Relaxed structures from a DFT study of Bi on Ga's site in GaAs (F-43m)

They can include metastable forms and reference structures, such as a clean host or a free molecule. Learned potentials proposed many of the starting structures, and made any amorphous part.

A periodic cell (As27BiGa26, charge +2), relaxed in r2SCAN:
54
Lattice="-8.502 0 8.502 0 8.502 8.502 -8.502 8.502 0" pbc="T T T"
Ga -2.897 2.895 0.036
Ga -5.638 5.63 0.071
Ga -5.652 2.809 2.844
Ga -2.837 5.628 2.839
Ga -2.862 0.031 2.87
Ga -0.038 2.889 2.896
Ga -8.428 5.63 2.866
Ga -5.606 8.413 2.899
As -4.247 4.225 4.256
As -7.075 7.072 4.291
As -9.907 9.908 4.265
Ga -5.637 0.03 5.636
Ga -8.46 2.895 5.599
Ga -0.067 5.631 5.637
Ga -2.901 8.419 5.599
Ga -5.659 5.627 5.671
Ga -11.332 5.694 5.673
Ga -8.498 8.501 5.685
Ga -11.343 11.313 5.664
Ga -5.69 11.336 5.686
As -7.096 4.254 7.1
As -9.917 7.093 7.088
As -4.278 7.076 7.085
As -12.746 9.907 7.096
As -7.086 9.918 7.09
As -9.922 12.718 7.082
Ga -2.86 5.631 8.44
Bi -8.511 0.099 8.491
Ga -5.608 2.889 8.471
Ga -8.503 5.688 8.502
Ga -11.323 8.501 8.503
Ga -5.68 8.503 8.501
Ga -8.5 11.323 8.504
As -9.906 4.256 9.907
As -12.718 7.074 9.925
As -7.087 7.094 9.916
As -9.916 9.917 9.914
As -4.253 9.905 9.911
As -7.074 12.714 9.93
As -12.734 12.783 9.941
As -10.005 15.47 10.02
As -15.403 10.063 10.109
Ga -5.675 5.694 11.329
Ga -8.506 8.502 11.319
Ga -11.32 11.334 11.313
As -9.923 7.076 12.72
As -7.092 9.906 12.741
As -12.757 9.964 12.75
As -9.946 12.784 12.73
As -15.564 12.783 12.772
As -12.753 15.587 12.753
As -10.113 10.083 15.386
As -15.491 15.467 15.495
As -12.776 12.785 15.561

A periodic cell (As27BiGa26), relaxed in r2SCAN:
54
Lattice="-8.502 0 8.502 0 8.502 8.502 -8.502 8.502 0" pbc="T T T"
Ga -2.834 2.831 0.025
Ga -0.085 2.904 2.906
As -4.272 4.27 4.231
As -7.109 7.105 4.227
As -9.976 9.905 4.239
Ga -2.853 2.854 5.646
Ga -5.675 5.704 5.641
Ga -8.476 2.832 5.668
Ga -0.011 5.656 5.662
Ga -8.527 8.515 5.654
Ga -2.776 8.473 5.725
Ga -5.667 11.317 5.664
As -12.761 9.908 7.027
As -7.08 4.284 7.063
As -9.934 7.084 7.07
As -4.252 7.084 7.092
As -7.101 9.912 7.078
As -9.931 12.763 7.077
Ga -5.592 2.907 8.415
Ga -8.512 5.679 8.491
Ga -2.843 5.656 8.493
Ga -11.349 8.515 8.477
Ga -5.683 8.496 8.496
Ga -8.518 11.338 8.488
Bi -16.691 8.586 8.81
As -9.94 4.282 9.921
As -12.774 7.102 9.895
As -7.088 7.07 9.917
As -9.926 9.912 9.906
As -4.278 9.92 9.918
As -12.714 12.758 9.9
As -7.112 12.783 9.892
As -10.086 15.498 10.041
As -15.138 10.463 10.363
Ga -11.362 5.7 11.329
Ga -8.507 8.496 11.323
Ga -11.339 11.319 11.339
Ga -5.695 11.365 11.308
Ga -14.197 14.11 11.313
Ga -14.112 8.513 11.392
Ga -2.927 8.48 11.366
Ga -8.54 14.149 11.359
As -7.084 9.921 12.728
As -12.773 15.522 12.735
As -9.912 7.082 12.752
As -12.672 9.894 12.834
As -9.915 12.718 12.772
As -15.611 12.756 12.795
Ga -5.638 8.482 14.08
Ga -11.337 14.145 14.169
As -15.46 15.495 15.423
As -9.898 9.957 15.608
As -12.734 12.715 15.588
Ga -14.143 14.145 16.967

A periodic cell (As27BiGa26, charge -2), relaxed in r2SCAN:
54
Lattice="-8.502 0 8.502 0 8.502 8.502 -8.502 8.502 0" pbc="T T T"
Ga -5.694 2.918 2.822
Ga -8.492 5.798 2.803
Ga -2.899 0.182 2.936
As -4.243 4.312 4.242
As -7.051 7.146 4.232
As -9.884 10.027 4.26
Ga -8.497 8.535 5.644
Ga -5.643 0.058 5.661
Ga -2.822 2.896 5.679
Ga -5.69 5.7 5.677
Ga -8.519 2.767 5.755
As -7.066 4.238 7.088
As -9.91 7.102 7.056
As -4.249 7.133 7.054
As -7.06 9.949 7.063
As -12.756 9.978 7.079
As -9.88 12.808 7.053
Ga -11.271 2.825 8.477
Ga -8.479 5.687 8.478
Ga -2.716 5.854 8.456
Ga -11.325 8.543 8.467
Ga -5.649 8.534 8.498
Ga -8.484 11.37 8.466
Ga -14.208 11.307 8.574
Bi -8.848 16.073 8.751
As -15.694 9.848 9.802
As -12.732 12.752 9.802
As -9.903 4.283 9.915
As -12.755 7.125 9.883
As -7.055 7.101 9.915
As -9.903 9.959 9.897
As -4.267 10.007 9.918
As -7.083 12.827 9.87
As -10.741 15.024 10.769
Ga -8.431 2.832 11.259
Ga -11.322 5.733 11.314
Ga -8.478 8.541 11.319
Ga -14.201 8.596 11.268
Ga -11.333 11.401 11.319
Ga -14.089 14.163 11.29
As -12.722 9.925 12.712
As -15.544 12.736 12.677
As -9.889 7.121 12.751
As -7.07 9.961 12.754
As -9.811 12.685 12.787
As -12.779 15.622 12.797
Ga -14.131 11.348 14.125
Ga -16.925 14.156 14.087
Ga -11.289 14.15 14.106
Ga -11.304 8.572 14.184
As -15.438 15.52 15.424
As -12.679 12.718 15.558
As -9.844 9.816 15.704
Ga -14.092 14.161 16.918

A periodic cell (As27BiGa26, charge -2, atomic moments summing to 1.2 μB), relaxed in r2SCAN:
54
Lattice="-8.502 0 8.502 0 8.502 8.502 -8.502 8.502 0" pbc="T T T"
Ga -5.657 2.887 2.8
Ga -8.492 5.71 2.796
Ga -2.891 0.141 2.884
As -4.227 4.31 4.225
As -7.064 7.131 4.209
As -9.879 9.995 4.227
Ga -8.491 8.527 5.633
Ga -2.801 2.892 5.656
Ga -5.662 5.719 5.655
Ga -14.17 8.511 5.678
As -9.907 7.102 7.049
As -12.737 9.963 7.045
As -7.055 4.256 7.059
As -4.21 7.129 7.059
As -7.06 9.941 7.059
As -9.873 12.808 7.057
Ga -11.26 2.837 8.427
Ga -8.469 5.689 8.468
Ga -2.809 5.705 8.487
Ga -11.323 8.541 8.463
Ga -5.634 8.526 8.487
Ga -14.195 11.289 8.502
Ga -8.478 11.367 8.477
Bi -8.941 16.223 8.98
As -15.652 9.889 9.813
As -12.782 12.699 9.841
As -9.895 4.283 9.894
As -12.752 7.129 9.881
As -7.047 7.101 9.907
As -9.897 9.946 9.898
As -4.229 9.994 9.877
As -7.053 12.8 9.873
As -10.785 14.961 10.76
Ga -8.429 2.847 11.265
Ga -11.306 5.736 11.302
Ga -8.463 8.54 11.323
Ga -14.189 8.598 11.271
Ga -11.327 11.371 11.33
Ga -14.112 14.165 11.314
As -12.727 9.917 12.732
As -7.04 9.956 12.74
As -15.561 12.76 12.714
As -9.882 7.127 12.751
As -9.832 12.696 12.784
As -12.791 15.63 12.795
Ga -14.133 11.356 14.134
Ga -16.914 14.211 14.142
Ga -11.312 14.162 14.113
Ga -11.267 8.595 14.191
Ga -8.49 11.287 14.198
As -15.54 15.637 15.54
As -12.709 12.755 15.564
As -9.8 9.876 15.657
Ga -14.143 14.206 16.912

A periodic cell (As27BiGa26, charge -4), relaxed in r2SCAN:
54
Lattice="-8.502 0 8.502 0 8.502 8.502 -8.502 8.502 0" pbc="T T T"
Ga -5.634 2.846 2.797
Ga -2.859 0.159 2.85
As -4.219 4.302 4.225
As -7.057 7.119 4.168
As -9.857 9.996 4.197
Ga -2.791 2.85 5.642
Ga -8.464 8.517 5.596
Ga -5.657 5.749 5.65
As -7.028 4.246 7.039
As -9.889 7.104 7.026
As -4.169 7.124 7.047
As -7.034 9.927 7.037
As -12.749 9.954 7.045
As -9.892 12.752 7.048
Ga -8.439 5.688 8.443
Ga -11.321 8.531 8.45
Ga -5.592 8.52 8.468
Ga -14.164 11.288 8.536
Ga -8.447 11.354 8.458
Ga -11.188 14.308 8.529
Bi -9.181 16.123 9.158
As -15.685 9.865 9.73
As -12.739 12.732 9.81
As -9.878 4.29 9.881
As -12.759 7.116 9.866
As -7.019 7.105 9.895
As -9.877 9.929 9.887
As -4.193 10.001 9.855
As -7.029 12.744 9.895
As -11.056 14.949 10.982
Ga -14.208 8.625 11.235
Ga -16.892 11.337 11.234
Ga -8.546 14.312 11.156
Ga -11.298 5.737 11.298
Ga -8.442 8.531 11.329
Ga -11.309 11.383 11.308
Ga -14.053 14.203 11.326
As -12.705 9.919 12.707
As -9.798 12.743 12.725
As -15.552 12.77 12.701
As -9.862 7.114 12.761
As -7.03 9.945 12.764
As -12.89 15.704 12.9
Ga -14.115 11.361 14.114
Ga -11.32 14.198 14.056
Ga -11.232 8.626 14.202
Ga -8.511 11.307 14.154
Ga -16.911 14.177 14.186
Ga -14.293 16.967 14.327
As -12.696 12.766 15.549
As -9.721 9.874 15.668
As -15.69 15.639 15.698
Ga -11.227 11.338 16.888
Ga -14.175 14.173 16.909

A periodic cell (As27BiGa26, charge -3, atomic moments summing to 0.6 μB), relaxed in r2SCAN:
54
Lattice="-8.502 0 8.502 0 8.502 8.502 -8.502 8.502 0" pbc="T T T"
Ga -8.517 5.811 2.749
Ga -5.661 2.89 2.794
Ga -2.924 0.178 2.93
As -4.234 4.313 4.232
As -7.054 7.144 4.204
As -9.873 10.012 4.226
Ga -8.485 8.531 5.625
Ga -5.691 0.04 5.703
Ga -2.798 2.885 5.655
Ga -5.674 5.73 5.665
As -9.901 7.103 7.046
As -4.209 7.14 7.05
As -7.049 4.244 7.06
As -7.053 9.944 7.056
As -12.745 9.976 7.058
As -9.893 12.792 7.051
Ga -11.233 2.821 8.421
Ga -8.459 5.684 8.463
Ga -2.735 5.821 8.503
Ga -11.325 8.54 8.46
Ga -5.624 8.53 8.486
Ga -8.471 11.375 8.464
Ga -14.198 11.294 8.556
Bi -8.957 15.956 8.937
As -15.709 9.844 9.747
As -12.744 12.735 9.813
As -9.896 4.289 9.899
As -12.762 7.127 9.874
As -7.043 7.104 9.908
As -9.893 9.951 9.892
As -4.227 10.008 9.882
As -7.058 12.795 9.886
As -10.882 15.003 10.882
Ga -8.412 2.827 11.234
Ga -14.212 8.626 11.245
Ga -11.313 5.743 11.307
Ga -8.465 8.542 11.325
Ga -11.322 11.393 11.323
Ga -14.094 14.165 11.307
As -12.715 9.921 12.714
As -7.052 9.97 12.746
As -15.557 12.741 12.691
As -9.879 7.126 12.758
As -9.802 12.71 12.759
As -12.824 15.629 12.836
Ga -14.122 11.353 14.123
Ga -16.919 14.172 14.13
Ga -11.295 14.155 14.096
Ga -11.253 8.621 14.208
Ga -8.526 11.286 14.216
As -15.531 15.596 15.523
As -12.687 12.737 15.561
As -9.75 9.832 15.713
Ga -14.133 14.173 16.91

A periodic cell (As27BiGa26, charge -1, atomic moments summing to 0.6 μB), relaxed in r2SCAN:
54
Lattice="-8.502 0 8.502 0 8.502 8.502 -8.502 8.502 0" pbc="T T T"
Ga -5.706 8.45 2.795
Ga -0.084 2.919 2.886
As -4.274 4.276 4.23
As -9.971 9.916 4.241
As -7.122 7.077 4.265
Ga -2.856 2.862 5.647
Ga -5.685 5.688 5.664
Ga -8.533 8.508 5.662
As -7.109 4.258 7.05
As -12.762 9.916 7.035
As -9.94 7.074 7.065
As -4.257 7.1 7.075
As -7.111 9.926 7.074
As -9.937 12.788 7.073
Ga -5.614 2.922 8.417
Ga -8.517 5.66 8.489
Ga -2.816 5.715 8.492
Ga -11.341 8.507 8.474
Ga -5.69 8.502 8.487
Ga -8.521 11.362 8.485
Bi -16.39 8.519 9.091
As -9.956 4.257 9.897
As -12.737 7.074 9.884
As -7.1 7.074 9.908
As -9.931 9.927 9.897
As -4.281 9.928 9.908
As -12.691 12.802 9.883
As -7.108 12.798 9.893
As -10.019 15.543 10.032
As -14.972 10.679 10.532
Ga -5.7 5.615 11.31
Ga -11.339 5.686 11.321
Ga -8.519 8.501 11.318
Ga -11.372 11.314 11.337
Ga -5.701 11.365 11.306
Ga -2.916 8.492 11.352
Ga -8.555 14.139 11.379
As -7.098 9.927 12.727
As -12.774 15.538 12.727
As -9.93 7.099 12.752
As -12.725 9.846 12.779
As -9.933 12.691 12.775
As -15.629 12.797 12.818
Ga -5.647 8.491 14.085
Ga -14.171 11.31 14.134
Ga -8.518 5.71 14.191
Ga -11.293 8.526 14.216
Ga -8.54 11.277 14.203
Ga -11.347 14.133 14.157
As -15.458 15.528 15.478
As -12.725 12.684 15.57
As -9.831 9.827 15.676
Ga -11.304 11.273 16.968
Ga -14.117 14.13 16.95

A periodic cell (As27BiGa26, charge +1, atomic moments summing to 0.5 μB), relaxed in r2SCAN:
54
Lattice="-8.502 0 8.502 0 8.502 8.502 -8.502 8.502 0" pbc="T T T"
Ga -2.888 2.885 0.034
Ga -5.642 5.637 0.029
Ga -2.841 5.647 2.84
Ga -2.881 0.021 2.885
Ga -0.033 2.883 2.89
Ga -8.469 5.637 2.862
Ga -5.631 8.45 2.872
As -4.248 4.232 4.254
As -7.084 7.076 4.27
As -9.914 9.909 4.266
Ga -5.619 0.021 5.619
Ga -8.464 2.883 5.613
Ga -0.031 5.633 5.638
Ga -2.875 8.447 5.626
Ga -5.66 5.647 5.664
Ga -11.327 5.678 5.676
Ga -8.497 8.499 5.681
Ga -11.334 11.327 5.671
Ga -5.676 11.329 5.675
As -7.086 4.261 7.091
As -9.915 7.089 7.089
As -4.264 7.076 7.089
As -12.742 9.91 7.09
As -7.085 9.919 7.089
As -9.916 12.742 7.09
Bi -8.505 0.046 8.5
Ga -5.611 2.885 8.472
Ga -2.863 5.633 8.476
Ga -8.502 5.679 8.502
Ga -11.326 8.499 8.506
Ga -5.676 8.5 8.499
Ga -8.5 11.328 8.503
As -9.914 4.261 9.917
As -12.738 7.077 9.918
As -7.088 7.091 9.915
As -9.917 9.919 9.917
As -4.259 9.91 9.918
As -7.083 12.742 9.919
As -12.744 12.765 9.937
As -15.415 10.101 10.092
As -10.068 15.461 10.068
Ga -5.679 5.679 11.327
Ga -8.506 8.5 11.324
Ga -11.329 11.329 11.329
Ga -5.665 11.328 11.336
As -9.917 7.076 12.736
As -7.085 9.909 12.74
As -9.931 12.764 12.744
As -12.754 9.929 12.752
As -15.572 12.764 12.762
As -12.753 15.569 12.753
As -10.096 10.102 15.407
As -15.441 15.462 15.435
As -12.762 12.765 15.573

A periodic cell (As27BiGa26), relaxed in r2SCAN:
54
Lattice="-8.502 0 8.502 0 8.502 8.502 -8.502 8.502 0" pbc="T T T"
Ga -5.663 5.67 0.008
Ga -2.881 2.891 0.076
Ga -5.639 2.839 2.85
Ga -8.471 5.67 2.817
Ga -5.683 8.471 2.8
Ga -11.338 8.485 2.894
As -7.073 7.079 4.244
As -4.221 4.254 4.267
As -9.893 9.912 4.269
Ga -8.409 2.892 5.608
Ga -14.093 8.483 5.648
Ga -2.87 8.479 5.616
Ga -11.301 5.62 5.682
Ga -5.635 5.688 5.671
Ga -8.476 8.491 5.68
Ga -11.302 11.341 5.686
As -7.045 4.271 7.087
As -9.899 7.068 7.087
As -4.223 7.083 7.105
As -12.72 9.912 7.093
As -7.058 9.912 7.096
As -9.885 12.761 7.104
Ga -8.48 5.669 8.51
Ga -11.307 8.491 8.51
Ga -5.643 8.504 8.519
Ga -14.136 11.349 8.492
Ga -8.474 11.331 8.514
Ga -11.337 14.144 8.525
As -9.904 4.27 9.944
As -12.74 7.076 9.913
As -7.057 7.075 9.931
As -9.892 9.911 9.928
As -12.736 12.73 9.926
As -7.058 12.758 9.925
As -4.229 9.904 9.962
As -15.537 9.987 9.951
As -9.996 15.523 10.017
Ga -8.469 8.502 11.344
Ga -14.148 14.154 11.341
Ga -11.317 5.686 11.356
Ga -16.996 11.35 11.353
Ga -11.314 11.321 11.351
As -12.802 9.884 12.687
As -9.863 12.775 12.707
As -9.883 7.084 12.767
As -7.029 9.902 12.759
As -15.565 12.732 12.753
As -12.718 15.547 12.77
Ga -14.14 11.322 14.173
Ga -16.968 14.144 14.154
As -10.436 10.502 15.055
As -15.469 15.521 15.491
As -12.778 12.775 15.619
Bi -8.766 8.72 16.719

A periodic cell (As27BiGa26), relaxed in r2SCAN:
54
Lattice="-8.502 0 8.502 0 8.502 8.502 -8.502 8.502 0" pbc="T T T"
Ga -2.805 2.783 0.038
Bi -8.25 8.272 0.265
Ga -0.053 2.904 2.885
As -4.287 4.281 4.227
As -7.132 7.117 4.221
As -9.969 9.937 4.241
Ga -5.705 5.703 5.635
Ga -8.475 2.787 5.71
Ga -2.861 2.874 5.652
Ga -8.54 8.527 5.655
Ga -2.791 8.463 5.724
Ga -5.664 11.319 5.678
As -12.773 9.94 7.049
As -7.095 4.28 7.075
As -9.941 7.094 7.073
As -4.283 7.079 7.091
As -7.114 9.924 7.082
As -9.943 12.79 7.075
Ga -5.627 2.909 8.463
Ga -2.906 5.637 8.504
Ga -8.524 5.685 8.494
Ga -11.36 8.525 8.474
Ga -5.696 8.507 8.5
Ga -8.533 11.355 8.484
As -9.942 4.277 9.921
As -12.795 7.117 9.883
As -7.098 7.079 9.918
As -9.936 9.925 9.903
As -4.304 9.939 9.927
As -12.754 12.737 9.932
As -7.14 12.825 9.872
As -15.392 10.22 10.122
As -10.236 15.444 10.135
Ga -5.693 5.648 11.33
Ga -11.384 5.702 11.309
Ga -8.518 8.506 11.318
Ga -5.726 11.404 11.292
Ga -14.135 8.543 11.383
Ga -2.961 8.529 11.399
Ga -11.339 11.323 11.352
Ga -8.585 14.144 11.383
As -9.928 7.08 12.731
As -7.092 9.937 12.713
As -12.693 9.899 12.824
As -15.591 12.732 12.767
As -9.917 12.688 12.817
As -12.77 15.548 12.754
Ga -8.516 5.637 14.11
Ga -5.619 8.533 14.061
Ga -11.342 14.145 14.177
As -15.382 15.442 15.284
As -12.7 12.682 15.598
As -9.863 9.864 15.653
Ga -14.131 14.141 16.93

A periodic cell (As27BiGa26, charge -1, atomic moments summing to 0.6 μB), relaxed in r2SCAN:
54
Lattice="-8.502 0 8.502 0 8.502 8.502 -8.502 8.502 0" pbc="T T T"
Bi -7.962 8.009 0.534
Ga -0.076 2.908 2.857
As -4.298 4.303 4.218
As -7.141 7.118 4.237
As -9.981 9.945 4.235
Ga -2.873 2.89 5.642
Ga -5.718 5.715 5.646
Ga -8.549 8.531 5.656
As -12.78 9.948 7.039
As -7.118 4.274 7.052
As -9.953 7.097 7.064
As -4.281 7.108 7.074
As -7.124 9.94 7.074
As -9.955 12.807 7.067
Ga -5.655 2.916 8.44
Ga -8.531 5.678 8.485
Ga -2.917 5.663 8.497
Ga -11.361 8.529 8.469
Ga -5.701 8.517 8.492
Ga -8.54 11.371 8.479
As -9.962 4.273 9.898
As -12.777 7.112 9.877
As -7.113 7.09 9.905
As -9.944 9.94 9.896
As -4.305 9.959 9.904
As -12.769 12.744 9.915
As -7.144 12.832 9.873
As -15.367 10.25 10.147
As -10.225 15.445 10.137
Ga -11.367 5.711 11.301
Ga -5.709 5.653 11.316
Ga -8.525 8.517 11.317
Ga -5.733 11.406 11.283
Ga -14.148 8.523 11.369
Ga -2.97 8.544 11.373
Ga -11.362 11.331 11.352
Ga -8.597 14.139 11.395
As -9.941 7.107 12.737
As -7.113 9.961 12.713
As -12.785 15.562 12.735
As -12.705 9.89 12.813
As -15.611 12.738 12.753
As -9.933 12.678 12.822
Ga -5.642 8.548 14.049
Ga -8.524 5.661 14.104
Ga -8.551 11.249 14.245
Ga -14.169 11.328 14.159
Ga -11.359 14.144 14.161
Ga -11.256 8.542 14.263
As -15.365 15.429 15.286
As -12.692 12.67 15.587
As -9.751 9.77 15.768
Ga -14.117 14.128 16.925
Ga -11.272 11.243 16.97

A periodic cell (As64BiGa63, charge +2), relaxed in r2SCAN:
128
Lattice="-11.336 0 11.336 0 11.336 11.336 -11.336 11.336 0" pbc="T T T"
Ga -2.899 2.903 0.046
Ga -5.673 5.676 0.017
Ga -8.443 8.448 0.055
Ga -5.677 2.843 2.845
Ga -8.488 5.654 2.848
Ga -2.844 5.677 2.845
Ga -5.653 8.488 2.849
Ga -2.892 0.054 2.896
Ga -0.046 2.902 2.901
Ga -11.28 8.45 2.891
Ga -8.44 11.291 2.897
As -4.25 4.25 4.253
As -7.081 7.08 4.255
As -9.909 9.917 4.276
As -12.749 12.757 4.275
Ga -5.667 0.018 5.668
Ga -8.491 2.844 5.658
Ga -2.843 2.844 5.681
Ga -11.319 5.677 5.662
Ga -5.666 5.663 5.669
Ga -0.016 5.676 5.673
Ga -14.164 8.512 5.682
Ga -8.486 8.487 5.684
Ga -2.847 8.489 5.655
Ga -11.328 11.34 5.688
Ga -5.668 11.326 5.667
Ga -8.504 14.175 5.683
As -7.083 4.25 7.085
As -9.919 7.088 7.091
As -4.252 7.081 7.083
As -12.747 9.925 7.091
As -7.086 9.923 7.089
As -15.582 12.751 7.09
As -9.915 12.758 7.093
As -12.75 15.584 7.088
Ga -8.441 0.053 8.442
Ga -11.291 2.902 8.437
Ga -0.054 8.447 8.444
Ga -2.897 11.292 8.438
Ga -5.657 2.843 8.493
Ga -14.167 5.69 8.503
Ga -8.49 5.677 8.493
Ga -2.845 5.654 8.491
Ga -16.989 8.512 8.507
Ga -11.331 8.509 8.507
Ga -5.68 8.489 8.489
Ga -14.164 11.34 8.508
Ga -8.504 11.336 8.507
Ga -11.338 14.169 8.508
Ga -5.682 14.176 8.503
Ga -8.506 16.997 8.506
As -9.918 4.271 9.918
As -12.751 7.094 9.92
As -7.088 7.089 9.921
As -15.581 9.924 9.924
As -9.919 9.923 9.921
As -4.272 9.919 9.912
As -18.399 12.757 9.922
As -12.75 12.754 9.921
As -7.09 12.759 9.917
As -15.583 15.583 9.921
As -9.917 15.585 9.919
As -12.755 18.399 9.916
Bi -11.332 0.003 11.333
Ga -8.437 2.901 11.293
Ga -11.335 5.689 11.336
Ga -5.662 5.676 11.321
Ga -2.89 8.448 11.283
Ga -14.165 8.508 11.34
Ga -8.505 8.509 11.332
Ga -16.984 11.34 11.342
Ga -11.335 11.339 11.336
Ga -5.686 11.341 11.33
Ga -14.164 14.169 11.334
Ga -8.506 14.169 11.339
Ga -11.334 16.987 11.337
As -7.089 9.925 12.749
As -12.753 4.272 12.753
As -15.581 7.088 12.752
As -9.92 7.095 12.751
As -18.397 9.918 12.762
As -12.751 9.923 12.751
As -15.58 12.758 12.756
As -9.92 12.754 12.752
As -4.271 12.757 12.751
As -18.4 15.615 12.767
As -12.752 15.585 12.754
As -7.086 15.583 12.752
As -15.599 18.415 12.766
As -9.913 18.399 12.758
As -21.114 12.902 12.897
As -12.894 21.122 12.894
Ga -8.504 5.69 14.168
Ga -11.339 8.509 14.166
Ga -5.681 8.512 14.166
Ga -14.165 11.336 14.166
Ga -8.506 11.341 14.165
Ga -16.989 14.176 14.168
Ga -11.332 14.169 14.165
Ga -14.165 16.998 14.166
As -12.751 7.089 15.582
As -15.583 9.923 15.584
As -9.923 9.925 15.581
As -18.403 12.775 15.604
As -12.755 12.759 15.58
As -7.088 12.752 15.583
As -21.24 15.614 15.607
As -15.587 15.597 15.587
As -9.92 15.583 15.585
As -18.418 18.428 15.588
As -12.764 18.416 15.599
As -15.601 21.246 15.603
Ga -8.506 8.513 16.989
Ga -11.341 11.341 16.984
Ga -14.167 14.176 16.989
Ga -17.003 17.013 17.004
As -12.759 9.919 18.397
As -15.604 12.775 18.402
As -9.92 12.757 18.4
As -18.419 15.597 18.419
As -12.766 15.615 18.4
As -21.24 18.414 18.407
As -15.588 18.428 18.419
As -18.404 21.245 18.405
As -12.896 12.902 21.113
As -21.109 21.115 21.11
As -15.607 15.615 21.24
As -18.407 18.414 21.24

A periodic cell (As64BiGa63), relaxed in r2SCAN:
128
Lattice="-11.336 0 11.336 0 11.336 11.336 -11.336 11.336 0" pbc="T T T"
Ga -2.86 2.862 0.023
Ga -5.651 5.65 0.011
Ga -8.437 8.44 0.002
Bi -11.308 11.286 0.029
Ga -5.669 2.832 2.844
Ga -8.497 5.668 2.838
Ga -2.829 5.671 2.845
Ga -5.662 8.498 2.838
Ga -11.333 8.44 2.899
Ga -14.217 11.333 2.898
Ga -8.444 11.331 2.891
Ga -11.334 14.212 2.891
As -4.246 4.249 4.257
As -7.081 7.085 4.254
As -9.913 9.915 4.254
As -12.75 12.749 4.264
Ga -8.491 2.832 5.666
Ga -11.324 5.65 5.684
Ga -5.664 5.668 5.672
Ga -14.158 8.489 5.685
Ga -8.497 8.498 5.673
Ga -2.827 8.494 5.672
Ga -16.993 11.327 5.678
Ga -11.328 11.33 5.676
Ga -5.653 11.322 5.682
Ga -14.167 14.17 5.68
Ga -8.492 14.156 5.683
Ga -11.327 16.991 5.677
As -7.077 4.249 7.089
As -9.909 7.079 7.089
As -4.245 7.081 7.091
As -12.742 9.914 7.094
As -7.077 9.908 7.091
As -15.578 12.747 7.093
As -9.914 12.742 7.096
As -12.747 15.582 7.095
Ga -11.312 2.863 8.475
Ga -14.154 5.654 8.517
Ga -8.49 5.67 8.506
Ga -16.986 8.488 8.513
Ga -11.326 8.493 8.509
Ga -5.664 8.494 8.508
Ga -19.773 11.333 8.453
Ga -14.162 11.33 8.509
Ga -8.493 11.325 8.509
Ga -2.865 11.316 8.471
Ga -16.991 14.17 8.504
Ga -11.33 14.163 8.51
Ga -5.657 14.154 8.515
Ga -14.163 17.001 8.508
Ga -8.489 16.983 8.511
Ga -11.326 19.774 8.451
As -9.903 4.251 9.926
As -12.741 7.077 9.929
As -7.072 7.076 9.928
As -15.577 9.914 9.929
As -9.909 9.909 9.927
As -4.246 9.908 9.929
As -18.406 12.749 9.921
As -12.743 12.744 9.927
As -7.078 12.741 9.929
As -15.576 15.582 9.924
As -9.913 15.576 9.93
As -12.744 18.418 9.928
Ga -11.324 5.663 11.347
Ga -14.162 8.494 11.345
Ga -8.491 8.492 11.343
Ga -16.995 11.33 11.343
Ga -11.327 11.326 11.344
Ga -5.663 11.327 11.347
Ga -19.779 14.212 11.336
Ga -14.161 14.163 11.341
Ga -8.494 14.161 11.345
Ga -16.995 16.991 11.344
Ga -11.329 16.997 11.342
Ga -14.221 19.774 11.345
As -12.745 4.251 12.768
As -15.581 7.079 12.761
As -9.907 7.076 12.764
As -18.417 9.914 12.758
As -12.744 9.91 12.761
As -7.075 9.907 12.763
As -15.575 12.743 12.757
As -9.91 12.743 12.761
As -4.249 12.746 12.768
As -18.383 15.596 12.766
As -12.741 15.576 12.758
As -7.081 15.583 12.761
As -15.605 18.377 12.772
As -9.915 18.42 12.756
As -21.062 12.936 12.943
As -12.957 21.041 12.968
Ga -11.328 8.492 14.179
Ga -14.162 11.325 14.178
Ga -8.492 11.327 14.179
Ga -16.988 14.155 14.18
Ga -11.326 14.161 14.178
Ga -19.828 16.991 14.179
Ga -14.16 16.982 14.183
Ga -16.997 19.825 14.183
As -12.742 7.076 15.599
As -15.579 9.908 15.594
As -9.908 9.907 15.596
As -18.382 12.748 15.625
As -12.742 12.741 15.593
As -7.075 12.743 15.595
As -21.241 15.597 15.623
As -15.575 15.568 15.6
As -9.91 15.583 15.59
As -18.409 18.402 15.598
As -12.75 18.375 15.628
As -15.602 21.24 15.627
Ga -11.324 11.326 17.009
Ga -14.156 14.154 17.014
Ga -16.99 16.986 17.017
Ga -19.824 19.825 17.01
As -12.741 9.908 18.425
As -15.593 12.743 18.414
As -9.903 12.746 18.422
As -18.407 15.568 18.432
As -12.742 15.587 18.416
As -21.235 18.378 18.402
As -15.572 18.404 18.434
As -18.379 21.24 18.405
As -21.039 21.043 21.05
As -12.9 12.901 21.105
As -15.59 15.587 21.265
As -18.38 18.376 21.257
